Relaxed structures: NaLaZr2O6

A uniaxial stress strained NaLaZr2O6 along [010]. Positive strain is tensile. Indices refer to the conventional cell of the ordered crystal (Imm2). The atoms and the rest of the lattice relaxed, so that the only stress is the imposed one.

NaLaZr2O6 (Imm2), -1% uniaxial strain along [010], relaxed in PBEsol (VASP):
{"group": "Imm2", "cell": {"a": 5.791, "b": 7.979, "c": 5.748}, "sites": [["La", "2b", 0, 0.5, 0.4793], ["Na", "2a", 0, 0, 0.5122], ["O", "2a", 0, 0, 0.095], ["O", "2b", 0, 0.5, 0.8862], ["O", "8e", 0.2411, 0.3066, 0.258], ["Zr", "4d", 0, 0.2481, 0.9976]]}

NaLaZr2O6 (Imm2), +1% uniaxial strain along [010], relaxed in PBEsol (VASP):
{"group": "Imm2", "cell": {"a": 5.777, "b": 8.14, "c": 5.715}, "sites": [["La", "2b", 0, 0.5, 0.522], ["Na", "2a", 0, 0, 0.488], ["O", "2a", 0, 0, 0.9101], ["O", "2b", 0, 0.5, 0.1109], ["O", "8e", 0.2402, 0.3062, 0.741], ["Zr", "4d", 0, 0.2476, 0.0026]]}

NaLaZr2O6 (Imm2), +2% uniaxial strain along [010], relaxed in PBEsol (VASP):
{"group": "Imm2", "cell": {"a": 5.771, "b": 8.22, "c": 5.698}, "sites": [["La", "2b", 0, 0.5, 0.4774], ["Na", "2a", 0, 0, 0.512], ["O", "2a", 0, 0, 0.0877], ["O", "2b", 0, 0.5, 0.8902], ["O", "8e", 0.2398, 0.3061, 0.2595], ["Zr", "4d", 0, 0.2473, 0.9973]]}

NaLaZr2O6 (Imm2), +2% uniaxial strain along [010], other dimensions held, relaxed in PBEsol (VASP):
{"group": "Imm2", "cell": {"a": 5.784, "b": 8.22, "c": 5.732}, "sites": [["La", "2b", 0, 0.5, 0.4773], ["Na", "2a", 0, 0, 0.5109], ["O", "2a", 0, 0, 0.086], ["O", "2b", 0, 0.5, 0.8897], ["O", "8e", 0.2393, 0.3054, 0.2603], ["Zr", "4d", 0, 0.2475, 0.9973]]}
